Relaxed structures from a DFT study of interstitial Ti in Si (Fd-3m)

They can include metastable forms and reference structures, such as a clean host or a free molecule. Learned potentials proposed many of the starting structures, and made any amorphous part.

A periodic cell (Si128Ti, net moment 2 μB), relaxed in r2SCAN:
129
Lattice="10.8887 -10.8887 0 10.8887 0 10.8887 0 -10.8887 10.8887" pbc="T T T"
Si 10.207 -8.84 2.047
Si 7.493 -6.127 2.047
Si 4.762 -3.404 2.043
Si 2.04 -0.683 2.042
Si 11.566 -12.925 3.409
Si 8.846 -10.205 3.403
Si 6.127 -7.487 3.403
Si 3.408 -4.767 3.41
Si 4.722 -0.722 4.725
Si 10.205 -11.565 4.77
Si 7.487 -8.847 4.767
Si 12.928 -8.842 4.768
Si 4.769 -6.129 4.77
Si 10.207 -6.126 4.764
Si 2.04 -3.405 4.764
Si 7.492 -3.406 4.767
Si 11.577 -15.645 6.14
Si 8.846 -12.93 6.129
Si 14.28 -12.941 6.141
Si 6.126 -10.207 6.127
Si 11.571 -10.206 6.128
Si 3.402 -7.487 6.128
Si 8.847 -7.486 6.127
Si 6.127 -4.761 6.128
Si 10.208 -14.288 7.494
Si 7.488 -11.567 7.489
Si 12.927 -11.567 7.495
Si 15.618 -8.85 7.491
Si 4.766 -8.846 7.489
Si 10.208 -8.848 7.488
Si 2.044 -6.126 7.493
Si 7.486 -6.125 7.488
Si 12.924 -6.127 7.486
Si 4.766 -3.405 7.494
Si 10.207 -3.409 7.486
Si 7.486 -0.72 7.49
Si 14.291 -15.652 8.848
Si 6.129 -12.929 8.849
Si 11.569 -12.929 8.85
Si 3.404 -10.205 8.849
Si 8.848 -10.207 8.85
Si 6.126 -7.485 8.85
Si 11.569 -7.489 8.849
Si 8.844 -4.764 8.848
Si 11.571 -18.364 8.859
Si 8.858 -15.651 8.859
Si 17.006 -12.93 8.857
Si 14.291 -10.216 8.857
Si 10.219 -17.005 10.219
Si 7.492 -14.288 10.209
Si 12.932 -14.289 10.209
Si 4.767 -11.567 10.209
Si 10.209 -11.57 10.21
Si 15.647 -11.576 10.216
Si 12.927 -8.853 10.21
Si 2.045 -8.842 10.209
Si 7.487 -8.847 10.21
Si 4.763 -6.125 10.209
Si 10.207 -6.127 10.209
Si 7.481 -3.406 10.209
Si 12.93 -3.402 10.212
Si 10.248 -0.721 10.249
Si 18.375 -8.848 10.252
Si 15.61 -6.085 10.251
Si 11.577 -21.081 11.579
Si 8.857 -18.364 11.57
Si 14.293 -18.373 11.57
Si 17.011 -15.654 11.569
Si 6.14 -15.644 11.579
Si 11.575 -15.646 11.574
Si 3.406 -12.927 11.568
Si 8.848 -12.929 11.57
Si 14.288 -12.932 11.574
Si 19.72 -12.938 11.58
Si 6.127 -10.207 11.571
Si 11.568 -10.21 11.569
Si 17.004 -10.217 11.571
Si 8.847 -7.487 11.571
Si 14.28 -7.501 11.582
Si 11.567 -4.766 11.568
Si 12.932 -17.013 12.932
Si 10.209 -14.289 12.932
Si 15.653 -14.292 12.931
Si 7.491 -11.568 12.929
Si 12.929 -11.569 12.931
Si 18.369 -11.568 12.937
Si 10.21 -8.851 12.929
Si 15.654 -8.853 12.936
Si 4.766 -8.844 12.929
Si 7.483 -6.125 12.929
Si 12.931 -6.121 12.934
Si 10.211 -3.4 12.931
Si 14.28 -21.083 14.283
Si 11.57 -18.371 14.293
Si 17.007 -18.367 14.29
Si 8.849 -15.651 14.292
Si 14.29 -15.65 14.291
Si 19.723 -15.64 14.283
Si 6.138 -12.941 14.283
Si 11.572 -12.931 14.29
Si 17.01 -12.929 14.294
Si 8.857 -10.217 14.288
Si 14.291 -10.21 14.293
Si 11.58 -7.498 14.284
Si 15.65 -17.01 15.65
Si 10.214 -11.575 15.649
Si 7.484 -8.855 15.61
Si 10.245 -6.087 15.615
Si 12.93 -14.291 15.653
Si 18.37 -14.287 15.656
Si 15.654 -11.567 15.655
Si 12.934 -8.852 15.655
Si 16.955 -21.157 16.95
Si 14.291 -18.367 17.009
Si 19.795 -18.318 16.958
Si 11.568 -15.654 17.01
Si 17.005 -15.65 17.008
Si 8.856 -12.932 17.007
Si 14.293 -12.929 17.01
Si 11.574 -10.219 17.006
Ti 18.376 -19.736 18.377
Si 18.373 -16.969 18.387
Si 15.655 -14.285 18.374
Si 12.937 -11.568 18.375
Si 10.258 -8.851 18.382
Si 14.281 -15.641 19.723
Si 11.579 -12.939 19.722
Si 19.797 -21.151 19.794
Si 16.957 -18.31 19.798

A periodic cell (Si128Ti, charge -1, net moment 1 μB), relaxed in r2SCAN:
129
Lattice="10.8887 -10.8887 0 10.8887 0 10.8887 0 -10.8887 10.8887" pbc="T T T"
Si 10.206 -8.839 2.045
Si 7.493 -6.125 2.047
Si 4.763 -3.406 2.044
Si 2.038 -0.682 2.042
Si 11.564 -12.925 3.409
Si 8.845 -10.205 3.4
Si 6.125 -7.488 3.399
Si 3.408 -4.768 3.41
Si 4.727 -0.718 4.728
Si 10.202 -11.565 4.771
Si 7.485 -8.847 4.766
Si 12.93 -8.841 4.769
Si 4.77 -6.13 4.77
Si 10.208 -6.124 4.765
Si 2.043 -3.403 4.764
Si 7.493 -3.405 4.767
Si 11.576 -15.643 6.137
Si 8.846 -12.934 6.129
Si 14.283 -12.937 6.138
Si 6.123 -10.208 6.126
Si 11.572 -10.207 6.127
Si 3.399 -7.486 6.126
Si 8.847 -7.485 6.126
Si 6.125 -4.76 6.127
Si 10.206 -14.293 7.495
Si 7.488 -11.568 7.488
Si 12.931 -11.567 7.495
Si 4.764 -8.846 7.487
Si 10.208 -8.849 7.488
Si 15.618 -8.848 7.495
Si 2.041 -6.127 7.493
Si 7.485 -6.125 7.487
Si 12.927 -6.128 7.485
Si 4.766 -3.402 7.494
Si 10.206 -3.407 7.483
Si 7.49 -0.721 7.488
Si 14.291 -15.652 8.846
Si 6.127 -12.93 8.848
Si 11.568 -12.929 8.848
Si 3.402 -10.206 8.848
Si 8.848 -10.209 8.85
Si 6.124 -7.485 8.849
Si 11.57 -7.488 8.849
Si 8.845 -4.763 8.847
Si 11.566 -18.367 8.854
Si 8.853 -15.655 8.858
Si 17.007 -12.926 8.855
Si 14.294 -10.215 8.857
Si 10.214 -17.01 10.216
Si 7.492 -14.289 10.21
Si 12.93 -14.292 10.208
Si 4.767 -11.568 10.21
Si 10.211 -11.57 10.212
Si 15.648 -11.576 10.217
Si 12.929 -8.854 10.21
Si 2.044 -8.842 10.208
Si 7.487 -8.848 10.21
Si 4.762 -6.124 10.21
Si 10.206 -6.127 10.209
Si 15.615 -6.087 10.247
Si 7.481 -3.406 10.208
Si 12.93 -3.402 10.212
Si 10.243 -0.715 10.244
Si 18.374 -8.846 10.25
Si 11.575 -21.081 11.578
Si 8.852 -18.365 11.568
Si 14.293 -18.374 11.57
Si 17.013 -15.654 11.57
Si 6.138 -15.645 11.578
Si 11.571 -15.65 11.57
Si 3.405 -12.928 11.569
Si 8.848 -12.928 11.57
Si 14.288 -12.933 11.57
Si 19.719 -12.935 11.577
Si 6.126 -10.207 11.572
Si 11.567 -10.207 11.571
Si 17.006 -10.214 11.567
Si 8.848 -7.488 11.573
Si 14.284 -7.499 11.579
Si 11.566 -4.765 11.569
Si 12.931 -17.014 12.93
Si 10.209 -14.291 12.93
Si 15.652 -14.293 12.931
Si 7.49 -11.569 12.931
Si 12.93 -11.57 12.93
Si 18.367 -11.568 12.935
Si 10.208 -8.852 12.933
Si 15.653 -8.857 12.934
Si 4.766 -8.845 12.932
Si 7.484 -6.127 12.932
Si 12.934 -6.123 12.932
Si 10.209 -3.398 12.931
Si 14.279 -21.085 14.284
Si 11.57 -18.371 14.294
Si 17.01 -18.371 14.294
Si 14.29 -15.653 14.29
Si 8.849 -15.65 14.292
Si 19.725 -15.641 14.284
Si 6.136 -12.94 14.284
Si 11.57 -12.931 14.288
Si 17.01 -12.931 14.294
Si 8.855 -10.217 14.292
Si 14.289 -10.209 14.292
Si 11.58 -7.496 14.283
Si 10.214 -11.575 15.649
Si 7.491 -8.853 15.619
Si 10.245 -6.088 15.618
Si 15.651 -17.011 15.651
Si 12.931 -14.292 15.651
Si 18.369 -14.291 15.658
Si 15.651 -11.569 15.654
Si 12.931 -8.854 15.656
Si 16.954 -21.158 16.953
Si 14.294 -18.367 17.011
Si 19.797 -18.315 16.953
Si 11.57 -15.652 17.011
Si 17.007 -15.655 17.011
Si 8.855 -12.929 17.006
Si 14.291 -12.93 17.011
Si 11.568 -10.217 17.006
Ti 18.374 -19.736 18.373
Si 18.375 -16.98 18.384
Si 15.655 -14.287 18.373
Si 12.935 -11.567 18.373
Si 10.249 -8.852 18.378
Si 14.281 -15.641 19.723
Si 11.577 -12.939 19.722
Si 19.791 -21.151 19.787
Si 16.952 -18.314 19.796

A periodic cell (Si128Ti, charge +1, net moment 3 μB), relaxed in r2SCAN:
129
Lattice="10.8887 -10.8887 0 10.8887 0 10.8887 0 -10.8887 10.8887" pbc="T T T"
Si 10.207 -8.846 2.05
Si 7.487 -6.126 2.05
Si 4.76 -3.404 2.043
Si 2.041 -0.685 2.043
Si 11.567 -12.929 3.406
Si 8.845 -10.207 3.407
Si 6.126 -7.487 3.407
Si 3.404 -4.766 3.406
Si 4.717 -0.727 4.718
Si 10.207 -11.569 4.766
Si 7.486 -8.848 4.768
Si 12.923 -8.846 4.765
Si 4.764 -6.126 4.766
Si 10.207 -6.126 4.766
Si 2.042 -3.403 4.762
Si 7.487 -3.41 4.765
Si 11.58 -15.641 6.141
Si 8.845 -12.927 6.127
Si 14.28 -12.942 6.141
Si 6.124 -10.209 6.126
Si 11.566 -10.207 6.127
Si 3.406 -7.488 6.127
Si 8.847 -7.486 6.126
Si 6.126 -4.767 6.127
Si 10.207 -14.285 7.489
Si 7.486 -11.567 7.488
Si 12.923 -11.569 7.489
Si 4.766 -8.847 7.488
Si 10.205 -8.848 7.487
Si 15.605 -8.848 7.487
Si 2.048 -6.126 7.489
Si 7.486 -6.128 7.487
Si 12.923 -6.126 7.486
Si 4.765 -3.41 7.489
Si 10.207 -3.41 7.486
Si 7.486 -0.728 7.488
Si 6.126 -12.928 8.847
Si 3.405 -10.207 8.847
Si 8.847 -10.209 8.849
Si 6.124 -7.486 8.849
Si 11.566 -7.487 8.847
Si 8.845 -4.767 8.847
Si 11.576 -18.364 8.859
Si 14.291 -15.652 8.852
Si 8.858 -15.645 8.859
Si 11.569 -12.93 8.852
Si 17.002 -12.938 8.859
Si 14.283 -10.22 8.859
Si 10.212 -17.01 10.214
Si 7.487 -14.285 10.209
Si 12.93 -14.292 10.21
Si 4.764 -11.569 10.209
Si 10.208 -11.569 10.209
Si 15.648 -11.574 10.214
Si 2.048 -8.846 10.209
Si 7.486 -8.847 10.207
Si 12.923 -8.849 10.209
Si 4.764 -6.125 10.209
Si 10.207 -6.126 10.208
Si 7.484 -3.41 10.209
Si 12.93 -3.403 10.213
Si 18.374 -8.848 10.256
Si 15.606 -6.079 10.255
Si 10.254 -0.728 10.256
Si 11.581 -21.083 11.582
Si 8.857 -18.364 11.578
Si 14.291 -18.37 11.57
Si 11.571 -15.65 11.572
Si 17.008 -15.652 11.57
Si 6.138 -15.641 11.581
Si 3.404 -12.929 11.568
Si 8.851 -12.931 11.57
Si 14.288 -12.933 11.572
Si 19.721 -12.942 11.582
Si 6.126 -10.207 11.567
Si 11.569 -10.213 11.57
Si 17.002 -10.219 11.577
Si 8.845 -7.487 11.567
Si 14.279 -7.501 11.582
Si 11.567 -4.766 11.568
Si 12.929 -17.013 12.931
Si 10.209 -14.292 12.931
Si 15.651 -14.291 12.931
Si 7.488 -11.569 12.924
Si 12.93 -11.571 12.931
Si 18.373 -11.569 12.938
Si 4.764 -8.846 12.924
Si 10.207 -8.849 12.924
Si 15.653 -8.849 12.938
Si 7.484 -6.126 12.924
Si 12.93 -6.122 12.932
Si 10.211 -3.403 12.932
Si 14.279 -21.082 14.28
Si 11.568 -18.371 14.292
Si 17.002 -18.363 14.284
Si 8.851 -15.653 14.292
Si 14.288 -15.65 14.289
Si 19.721 -15.641 14.28
Si 6.139 -12.942 14.28
Si 11.571 -12.933 14.289
Si 17.009 -12.93 14.292
Si 8.858 -10.22 14.284
Si 14.291 -10.212 14.292
Si 11.58 -7.501 14.281
Si 15.647 -17.009 15.649
Si 10.213 -11.574 15.649
Si 7.486 -8.848 15.606
Si 10.254 -6.079 15.607
Si 12.93 -14.291 15.652
Si 18.373 -14.284 15.654
Si 15.653 -11.569 15.654
Si 12.937 -8.849 15.654
Si 16.949 -21.162 16.95
Si 14.283 -18.363 17.003
Si 19.799 -18.311 16.95
Si 11.569 -15.653 17.009
Si 17.002 -15.645 17.003
Si 8.858 -12.938 17.003
Si 14.291 -12.93 17.01
Si 11.576 -10.219 17.003
Ti 18.374 -19.736 18.376
Si 18.374 -16.967 18.376
Si 15.653 -14.285 18.374
Si 12.937 -11.569 18.374
Si 10.254 -8.848 18.376
Si 14.279 -15.641 19.722
Si 11.581 -12.942 19.722
Si 19.8 -21.162 19.801
Si 16.949 -18.311 19.8

A periodic cell (Si54Ti, charge +3, net moment 1 μB), relaxed in HSE06:
55
Lattice="8.1665 -8.1665 0 8.1665 0 8.1665 0 -8.1665 8.1665" pbc="T T T"
Si 7.473 -6.131 2.047
Si 4.757 -3.415 2.047
Si 1.972 -0.748 1.986
Si 6.12 -7.481 3.408
Si 3.408 -4.769 3.409
Si 8.842 -10.214 3.451
Si 7.475 -8.834 4.757
Si 4.764 -6.125 4.751
Si 10.159 -6.128 4.773
Si 2.056 -3.414 4.757
Si 7.47 -3.418 4.758
Si 4.761 -0.73 4.772
Si 3.412 -7.477 6.114
Si 6.115 -4.773 6.114
Si 8.857 -12.907 6.153
Si 6.149 -10.199 6.153
Si 11.547 -10.214 6.153
Si 8.841 -7.509 6.153
Si 7.494 -11.562 7.497
Si 10.197 -8.858 7.499
Si 4.763 -8.832 7.465
Si 2.057 -6.126 7.465
Si 7.471 -6.122 7.464
Si 12.928 -6.128 7.528
Si 4.767 -3.416 7.463
Si 10.131 -3.335 7.559
Si 7.556 -0.758 7.56
Si 8.854 -15.607 8.847
Si 11.549 -12.909 8.834
Si 3.447 -10.201 8.847
Si 6.146 -7.508 8.834
Si 6.14 -12.915 8.854
Si 8.845 -10.211 8.867
Si 14.246 -10.221 8.853
Si 11.55 -7.506 8.854
Si 8.836 -4.81 8.852
Si 4.762 -6.127 10.125
Si 10.207 -11.569 10.206
Si 7.487 -8.849 10.206
Si 12.937 -8.834 10.213
Si 10.222 -6.119 10.214
Si 7.54 -3.351 10.161
Si 11.522 -15.704 11.455
Si 14.333 -12.884 11.492
Si 8.841 -12.92 11.555
Si 6.136 -10.215 11.553
Si 11.555 -10.199 11.55
Si 8.855 -7.499 11.551
Si 12.93 -11.505 12.937
Si 10.224 -8.831 12.923
Si 7.548 -6.126 12.939
Ti 12.915 -14.306 12.972
Si 8.847 -10.209 14.234
Si 14.396 -15.734 14.344
Si 11.493 -12.822 14.344

A periodic cell (Si54Ti, charge +2, net moment 2 μB), relaxed in HSE06:
55
Lattice="8.1665 -8.1665 0 8.1665 0 8.1665 0 -8.1665 8.1665" pbc="T T T"
Si 7.472 -6.119 2.044
Si 4.769 -3.417 2.044
Si 1.997 -0.722 2.003
Si 8.847 -10.209 3.44
Si 6.119 -7.481 3.405
Si 3.408 -4.769 3.404
Si 7.473 -8.838 4.757
Si 4.764 -6.124 4.755
Si 10.155 -6.113 4.773
Si 2.052 -3.415 4.757
Si 7.48 -3.409 4.759
Si 4.775 -0.736 4.77
Si 8.854 -12.917 6.14
Si 6.138 -10.202 6.141
Si 11.553 -10.219 6.141
Si 3.408 -7.481 6.118
Si 8.836 -7.504 6.14
Si 6.12 -4.769 6.117
Si 7.49 -11.566 7.482
Si 10.204 -8.852 7.482
Si 4.765 -8.836 7.47
Si 2.054 -6.123 7.469
Si 7.473 -6.127 7.469
Si 12.925 -6.128 7.488
Si 4.763 -3.416 7.47
Si 10.147 -3.339 7.572
Si 7.547 -0.739 7.57
Si 6.13 -12.925 8.836
Si 11.552 -12.913 8.842
Si 8.847 -10.209 8.847
Si 6.142 -7.505 8.842
Si 11.559 -7.497 8.841
Si 8.858 -15.609 8.86
Si 3.445 -10.196 8.862
Si 14.25 -10.22 8.859
Si 8.835 -4.806 8.858
Si 4.765 -6.125 10.14
Si 10.202 -11.564 10.2
Si 7.491 -8.855 10.199
Si 12.927 -8.836 10.212
Si 10.22 -6.129 10.212
Si 7.531 -3.359 10.166
Si 11.524 -15.703 11.499
Si 14.341 -12.881 11.499
Si 8.841 -12.915 11.558
Si 6.141 -10.216 11.557
Si 11.55 -10.202 11.556
Si 8.854 -7.506 11.556
Si 12.918 -11.516 12.934
Si 10.215 -8.841 12.928
Si 7.541 -6.138 12.934
Ti 12.93 -14.291 12.964
Si 14.399 -15.761 14.33
Si 11.462 -12.819 14.333
Si 8.846 -10.208 14.268

A periodic cell (Si54Ti, charge +1, net moment 3 μB), relaxed in HSE06:
55
Lattice="8.1665 -8.1665 0 8.1665 0 8.1665 0 -8.1665 8.1665" pbc="T T T"
Si 7.481 -6.12 2.047
Si 4.769 -3.408 2.047
Si 1.999 -0.725 1.994
Si 8.846 -10.209 3.436
Si 6.121 -7.484 3.407
Si 3.405 -4.768 3.407
Si 7.477 -8.84 4.765
Si 4.764 -6.125 4.761
Si 10.169 -6.121 4.755
Si 2.05 -3.411 4.765
Si 7.478 -3.409 4.753
Si 4.767 -0.717 4.755
Si 8.847 -12.923 6.137
Si 6.132 -10.21 6.136
Si 11.56 -10.207 6.136
Si 3.404 -7.485 6.123
Si 8.847 -7.495 6.136
Si 6.122 -4.766 6.125
Si 7.488 -11.568 7.485
Si 4.77 -8.839 7.473
Si 10.205 -8.85 7.488
Si 2.05 -6.12 7.473
Si 7.478 -6.132 7.473
Si 12.932 -6.123 7.531
Si 4.757 -3.41 7.473
Si 10.162 -3.358 7.527
Si 7.531 -0.727 7.527
Si 8.848 -15.623 8.849
Si 11.56 -12.923 8.848
Si 3.433 -10.207 8.848
Si 14.259 -10.21 8.848
Si 6.132 -7.495 8.848
Si 8.845 -4.796 8.849
Si 6.135 -12.92 8.856
Si 8.846 -10.21 8.851
Si 11.559 -7.497 8.854
Si 10.206 -11.567 10.2
Si 7.489 -8.849 10.2
Si 12.924 -8.843 10.214
Si 4.763 -6.125 10.164
Si 10.213 -6.132 10.213
Si 7.528 -3.36 10.16
Si 11.505 -15.714 11.501
Si 14.354 -12.87 11.501
Si 8.846 -12.918 11.563
Si 6.136 -10.207 11.563
Si 11.558 -10.211 11.565
Si 8.846 -7.498 11.565
Ti 12.931 -14.291 12.924
Si 12.929 -11.534 12.923
Si 10.215 -8.841 12.919
Si 7.524 -6.127 12.924
Si 8.847 -10.209 14.261
Si 14.355 -15.716 14.36
Si 11.505 -12.867 14.36

A periodic cell (Si54Ti, net moment 2 μB), relaxed in HSE06:
55
Lattice="8.1665 -8.1665 0 8.1665 0 8.1665 0 -8.1665 8.1665" pbc="T T T"
Si 7.483 -6.108 2.047
Si 4.782 -3.407 2.047
Si 2.01 -0.713 2.006
Si 8.845 -10.211 3.432
Si 6.12 -7.482 3.403
Si 3.406 -4.768 3.403
Si 10.176 -6.1 4.742
Si 4.786 -0.708 4.742
Si 7.478 -8.838 4.768
Si 4.763 -6.125 4.764
Si 2.051 -3.412 4.768
Si 7.486 -3.401 4.756
Si 8.838 -12.934 6.125
Si 6.121 -10.217 6.124
Si 11.574 -10.2 6.125
Si 3.401 -7.488 6.128
Si 8.855 -7.482 6.126
Si 6.126 -4.763 6.128
Si 7.484 -11.571 7.475
Si 4.773 -8.843 7.476
Si 10.21 -8.846 7.476
Si 2.046 -6.116 7.476
Si 7.481 -6.134 7.476
Si 12.93 -6.126 7.5
Si 4.755 -3.408 7.476
Si 10.17 -3.367 7.535
Si 7.521 -0.721 7.536
Si 6.128 -12.928 8.842
Si 8.846 -10.209 8.84
Si 11.564 -7.491 8.844
Si 8.849 -15.621 8.857
Si 11.564 -12.927 8.856
Si 3.435 -10.208 8.857
Si 14.256 -10.212 8.861
Si 6.128 -7.492 8.855
Si 8.844 -4.798 8.86
Si 10.204 -11.565 10.189
Si 7.49 -8.852 10.189
Si 12.912 -8.843 10.215
Si 4.761 -6.128 10.175
Si 10.212 -6.144 10.214
Si 7.512 -3.376 10.175
Si 11.511 -15.706 11.527
Si 14.344 -12.88 11.531
Si 8.848 -12.904 11.57
Si 6.149 -10.205 11.57
Si 11.542 -10.211 11.569
Si 8.846 -7.515 11.569
Ti 12.935 -14.287 12.924
Si 12.905 -11.531 12.907
Si 10.208 -8.848 12.923
Si 7.526 -6.154 12.908
Si 11.498 -12.851 14.35
Si 8.847 -10.209 14.283
Si 14.37 -15.726 14.351

A periodic cell (Si54Ti, charge -1, net moment 1 μB), relaxed in HSE06:
55
Lattice="8.1665 -8.1665 0 8.1665 0 8.1665 0 -8.1665 8.1665" pbc="T T T"
Si 7.482 -6.1 2.046
Si 4.783 -3.407 2.046
Si 2.026 -0.69 2.035
Si 8.843 -10.212 3.43
Si 6.126 -7.486 3.404
Si 3.401 -4.764 3.404
Si 7.49 -3.4 4.747
Si 4.799 -0.71 4.749
Si 7.481 -8.844 4.777
Si 4.763 -6.125 4.761
Si 10.192 -6.083 4.755
Si 2.045 -3.407 4.777
Si 8.829 -12.943 6.123
Si 6.109 -10.222 6.128
Si 11.583 -10.196 6.124
Si 3.397 -7.489 6.127
Si 8.865 -7.475 6.12
Si 6.13 -4.762 6.126
Si 7.48 -11.573 7.475
Si 4.77 -8.846 7.478
Si 10.217 -8.841 7.472
Si 2.043 -6.112 7.477
Si 7.484 -6.14 7.476
Si 12.932 -6.117 7.457
Si 4.756 -3.406 7.476
Si 10.17 -3.368 7.54
Si 7.516 -0.716 7.54
Si 6.114 -12.935 8.833
Si 11.566 -12.924 8.849
Si 8.85 -10.208 8.835
Si 6.128 -7.496 8.848
Si 11.583 -7.479 8.831
Si 8.853 -15.622 8.867
Si 3.427 -10.199 8.87
Si 14.262 -10.22 8.871
Si 8.836 -4.797 8.868
Si 4.764 -6.127 10.134
Si 10.207 -11.562 10.188
Si 7.491 -8.855 10.186
Si 12.91 -8.843 10.214
Si 10.213 -6.149 10.212
Si 7.493 -3.401 10.201
Si 11.559 -15.681 11.517
Si 14.298 -12.913 11.527
Si 8.861 -12.91 11.572
Si 6.141 -10.201 11.569
Si 11.554 -10.218 11.575
Si 8.834 -7.507 11.571
Ti 12.932 -14.291 12.919
Si 12.901 -11.542 12.923
Si 10.204 -8.849 12.915
Si 7.51 -6.163 12.923
Si 14.366 -15.74 14.344
Si 8.844 -10.207 14.284
Si 11.493 -12.841 14.351

A periodic cell (Si54Ti, charge +4), relaxed in HSE06:
55
Lattice="8.1665 -8.1665 0 8.1665 0 8.1665 0 -8.1665 8.1665" pbc="T T T"
Si 7.485 -6.148 1.996
Si 4.762 -3.405 2.043
Si 2.021 -0.681 1.997
Si 8.87 -10.209 3.402
Si 6.124 -7.465 3.402
Si 3.414 -4.754 3.408
Si 7.499 -8.836 4.706
Si 4.772 -6.111 4.746
Si 2.057 -3.396 4.745
Si 10.162 -6.172 4.844
Si 7.488 -3.376 4.773
Si 4.791 -0.682 4.774
Si 8.868 -12.905 6.105
Si 11.567 -10.21 6.105
Si 3.429 -7.464 6.106
Si 6.125 -4.766 6.104
Si 6.207 -10.129 6.181
Si 8.788 -7.545 6.184
Si 7.502 -0.666 7.442
Si 7.49 -11.61 7.483
Si 4.725 -8.843 7.483
Si 10.27 -8.831 7.481
Si 2.025 -6.141 7.455
Si 7.505 -6.062 7.48
Si 12.966 -6.14 7.487
Si 4.807 -3.361 7.456
Si 10.197 -3.365 7.486
Si 8.845 -15.655 8.817
Si 11.581 -12.917 8.751
Si 14.323 -10.179 8.813
Si 8.786 -10.126 8.768
Si 6.211 -7.545 8.768
Si 6.118 -12.915 8.86
Si 3.42 -10.214 8.861
Si 11.573 -7.46 8.859
Si 8.877 -4.759 8.858
Si 10.147 -11.488 10.149
Si 4.839 -6.192 10.146
Si 12.977 -8.824 10.16
Si 10.233 -6.1 10.208
Si 7.511 -3.357 10.159
Si 7.495 -8.838 10.266
Ti 11.591 -12.913 11.515
Si 11.571 -15.709 11.556
Si 8.793 -12.928 11.552
Si 14.373 -12.912 11.55
Si 6.116 -10.219 11.56
Si 11.588 -10.126 11.553
Si 8.877 -7.455 11.554
Si 10.202 -8.82 12.94
Si 7.51 -6.13 12.939
Si 12.993 -11.5 13.013
Si 14.305 -15.642 14.277
Si 8.858 -10.195 14.277
Si 11.581 -12.92 14.359

A periodic cell (Si54Ti, charge -2), relaxed in HSE06:
55
Lattice="8.1665 -8.1665 0 8.1665 0 8.1665 0 -8.1665 8.1665" pbc="T T T"
Si 7.487 -6.103 2.043
Si 4.786 -3.402 2.045
Si 2.032 -0.692 2.037
Si 8.842 -10.213 3.429
Si 6.128 -7.488 3.405
Si 3.4 -4.761 3.406
Si 10.199 -6.09 4.732
Si 7.486 -3.401 4.738
Si 4.795 -0.683 4.733
Si 7.484 -8.846 4.785
Si 4.765 -6.125 4.766
Si 2.042 -3.405 4.786
Si 8.823 -12.949 6.13
Si 6.107 -10.234 6.127
Si 11.59 -10.18 6.119
Si 3.396 -7.494 6.128
Si 8.874 -7.466 6.121
Si 6.13 -4.758 6.128
Si 7.483 -11.572 7.485
Si 4.775 -8.85 7.478
Si 10.221 -8.836 7.479
Si 2.04 -6.115 7.479
Si 7.485 -6.14 7.477
Si 12.944 -6.114 7.502
Si 4.748 -3.403 7.476
Si 10.176 -3.381 7.514
Si 7.508 -0.716 7.512
Si 6.121 -12.933 8.842
Si 8.851 -10.204 8.838
Si 11.581 -7.474 8.838
Si 8.848 -15.636 8.86
Si 11.565 -12.932 8.852
Si 3.422 -10.208 8.861
Si 14.264 -10.218 8.864
Si 6.123 -7.491 8.853
Si 8.836 -4.79 8.866
Si 10.206 -11.563 10.188
Si 7.491 -8.851 10.189
Si 12.909 -8.846 10.211
Si 4.762 -6.127 10.153
Si 10.208 -6.146 10.212
Si 7.484 -3.402 10.208
Si 11.542 -15.671 11.508
Si 14.306 -12.928 11.522
Si 8.861 -12.917 11.571
Si 6.134 -10.191 11.574
Si 11.561 -10.226 11.576
Si 8.833 -7.499 11.577
Ti 12.93 -14.292 12.918
Si 12.906 -11.56 12.912
Si 10.208 -8.851 12.909
Si 7.501 -6.153 12.913
Si 8.845 -10.213 14.267
Si 14.345 -15.702 14.367
Si 11.517 -12.876 14.363

A periodic cell (Si54Ti), relaxed in HSE06:
55
Lattice="8.1665 -8.1665 0 8.1665 0 8.1665 0 -8.1665 8.1665" pbc="T T T"
Si 7.471 -6.1 2.042
Si 4.783 -3.416 2.04
Si 2.027 -0.684 2.054
Si 8.842 -10.212 3.435
Si 6.12 -7.481 3.4
Si 3.405 -4.77 3.399
Si 7.475 -8.839 4.767
Si 4.764 -6.124 4.761
Si 10.18 -6.063 4.775
Si 2.05 -3.413 4.767
Si 7.498 -3.397 4.758
Si 4.813 -0.74 4.761
Si 8.841 -12.938 6.123
Si 6.113 -10.213 6.125
Si 11.575 -10.209 6.125
Si 3.398 -7.489 6.121
Si 8.858 -7.481 6.117
Si 6.131 -4.761 6.121
Si 12.92 -6.113 7.39
Si 7.477 -11.576 7.464
Si 4.767 -8.841 7.476
Si 10.218 -8.841 7.465
Si 2.048 -6.117 7.473
Si 7.483 -6.135 7.469
Si 4.76 -3.411 7.475
Si 10.154 -3.346 7.593
Si 7.521 -0.718 7.588
Si 6.105 -12.942 8.81
Si 11.558 -12.918 8.843
Si 8.85 -10.211 8.821
Si 6.14 -7.502 8.839
Si 11.589 -7.473 8.811
Si 8.866 -15.611 8.881
Si 3.435 -10.181 8.888
Si 14.254 -10.232 8.884
Si 8.822 -4.803 8.881
Si 4.765 -6.128 10.114
Si 10.202 -11.558 10.186
Si 7.498 -8.861 10.182
Si 12.91 -8.835 10.21
Si 10.222 -6.147 10.204
Si 7.489 -3.403 10.217
Si 11.583 -15.673 11.531
Si 14.289 -12.934 11.54
Si 8.854 -12.905 11.564
Si 6.153 -10.215 11.558
Si 11.546 -10.21 11.568
Si 8.848 -7.515 11.558
Si 12.883 -11.531 12.938
Si 10.199 -8.855 12.926
Si 7.536 -6.179 12.933
Ti 12.927 -14.291 12.958
Si 14.416 -15.789 14.302
Si 11.433 -12.783 14.328
Si 8.839 -10.2 14.308
